Relaxed structures: Sr2AlTaO6

In Sr2AlTaO6, one Al atom in 4 was replaced by Mg, Si or Pb. All runs used one cell of 40 atoms, in which the atoms and the lattice relaxed.

Mg substituting for Al in Sr2AlTaO6 (C2/m), 1 in 4, spin-polarized, relaxed in PBEsol (VASP):
{"group": "P-1", "cell": {"a": 7.825, "b": 7.829, "c": 9.579, "alpha": 114.06, "beta": 114.07, "gamma": 90.03}, "sites": [["Al", "1g", 0, 0.5, 0.5], ["Al", "2i", 0.2497, 0.2498, 0.9999], ["Mg", "1f", 0.5, 0, 0.5], ["O", "2i", 0.0124, 0.262, 0.0153], ["O", "2i", 0.0149, 0.7477, 0.505], ["O", "2i", 0.1165, 0.1326, 0.7556], ["O", "2i", 0.1297, 0.6149, 0.7406], ["O", "2i", 0.2403, 0.9994, 0.9892], ["O", "2i", 0.2408, 0.4832, 0.4911], ["O", "2i", 0.2529, 0.0192, 0.5121], ["O", "2i", 0.2548, 0.4956, 0.0005], ["O", "2i", 0.3591, 0.8769, 0.241], ["O", "2i", 0.3814, 0.3662, 0.2444], ["O", "2i", 0.4835, 0.7436, 0.4934], ["O", "2i", 0.4928, 0.2431, 0.9949], ["Sr", "2i", 0.128, 0.6276, 0.2514], ["Sr", "2i", 0.1281, 0.123, 0.2516], ["Sr", "2i", 0.377, 0.3729, 0.749], ["Sr", "2i", 0.3771, 0.8774, 0.7484], ["Ta", "1b", 0, 0, 0.5], ["Ta", "1h", 0.5, 0.5, 0.5], ["Ta", "2i", 0.2472, 0.7476, 0.9949]]}

Si substituting for Al in Sr2AlTaO6 (C2/m), 1 in 4, relaxed in PBEsol (VASP):
{"group": "C2/m", "cell": {"a": 10.951, "b": 10.951, "c": 9.493, "beta": 125.22}, "sites": [["Al", "2b", 0, 0.5, 0], ["Al", "4h", 0, 0.25, 0.5], ["O", "4i", 0.116, 0, 0.2317], ["O", "4i", 0.1241, 0.5, 0.248], ["O", "8j", 0.1181, 0.1182, 0.9999], ["O", "8j", 0.1204, 0.1275, 0.4959], ["O", "8j", 0.1222, 0.3777, 0.9999], ["O", "8j", 0.1227, 0.25, 0.7451], ["O", "8j", 0.1244, 0.3725, 0.5038], ["Si", "2a", 0, 0, 0], ["Sr", "4i", 0.123, 0.5, 0.7489], ["Sr", "4i", 0.126, 0, 0.7489], ["Sr", "8j", 0.1255, 0.2515, 0.2511], ["Ta", "4e", 0.25, 0.25, 0], ["Ta", "4i", 0.2485, 0, 0.4971]]}

Pb substituting for Al in Sr2AlTaO6 (C2/m), 1 in 4, spin-polarized, relaxed in PBEsol (VASP):
{"group": "C2/m", "cell": {"a": 11.266, "b": 11.185, "c": 9.668, "beta": 125.25}, "sites": [["Al", "2b", 0, 0.5, 0], ["Al", "4h", 0, 0.2448, 0.5], ["O", "4i", 0.0934, 0, 0.2733], ["O", "4i", 0.1051, 0.5, 0.2409], ["O", "8j", 0.0943, 0.2362, 0.7471], ["O", "8j", 0.1308, 0.3765, 0.0147], ["O", "8j", 0.1312, 0.374, 0.5167], ["O", "8j", 0.1422, 0.1281, 0.5344], ["O", "8j", 0.1659, 0.1317, 0.0641], ["Pb", "2a", 0, 0, 0], ["Sr", "4i", 0.1126, 0.5, 0.7411], ["Sr", "4i", 0.1364, 0, 0.749], ["Sr", "8j", 0.1294, 0.255, 0.2567], ["Ta", "4e", 0.25, 0.25, 0], ["Ta", "4i", 0.2474, 0.5, 0.4934]]}
